Trigonal CuTaO3 from first principles

This crystal was modelled from LiTaO3 (R3c) by replacing Li by Cu.

PBE: plane-wave DFT (Quantum ESPRESSO), gave the structure
HSE06: hybrid DFT (VASP), at the PBE geometry
MACE-MPA-0: machine-learned potential, relaxed for itself

Computing times, on virtual CPUs of a shared server
Method | k-points | One run
PBE (Quantum ESPRESSO) | 6×6×6 | 2.9 min on 4 CPUs
r2SCAN (GPAW) | 6×6×6 | not given
HSE06 (VASP) | 3×3×3 | not given
MACE-MPA-0 | n/a | under 1 s on 1 CPU
One run is the wall time to compute the 10-atom cell from scratch, at fixed geometry with those k-points, plus any analysis of its bands, orbitals and charges, which differs between methods.

The HSE06 k-mesh misses a band edge, which was reached by a step of 0.14 eV along the PBE bands.

The crystal is trigonal (R-3c). Its primitive cell in extended XYZ format, in Å:
10
Lattice="-2.6144 -1.5094 -4.772 0 3.0188 -4.772 2.6144 -1.5094 -4.772" pbc="T T T"
Cu 0 0 -10.771
Cu 0 0 -3.613
O 0.6 1.509 -5.999
O -1.007 1.274 -8.385
O 1.607 0.235 -8.385
O -0.6 -1.509 -8.385
O -1.607 -0.235 -5.999
O 1.007 -1.274 -5.999
Ta 0 0 -0.034
Ta 0 0 -7.192

At 0 K, PBE finds no imaginary vibration at the zone centre, though PBEsol in the program VASP finds it unstable, with imaginary vibration at the zone centre (down to 28i cm⁻¹).

Property | PBE | HSE06 | MACE-MPA-0
Band gap (eV) | 0.75 | 1.97 | n/a
Formation energy (eV/atom) | −1.997 | n/a | −2.144
Volume per atom (Å³) | 11.30 | n/a | 11.38
Bulk modulus (GPa) | 208 | n/a | 205
Harmonic-mean electron mass (m_e) | 0.590 | n/a | n/a
Shear modulus (GPa) | 62 | n/a | 72

In PBE the gap is nearly direct; the valence edge is mainly Cu d; the conduction edge is mainly Ta d.

The measured band gap is 2.23 eV (Wang et al., 2025), while HSE06 gives 1.97 eV.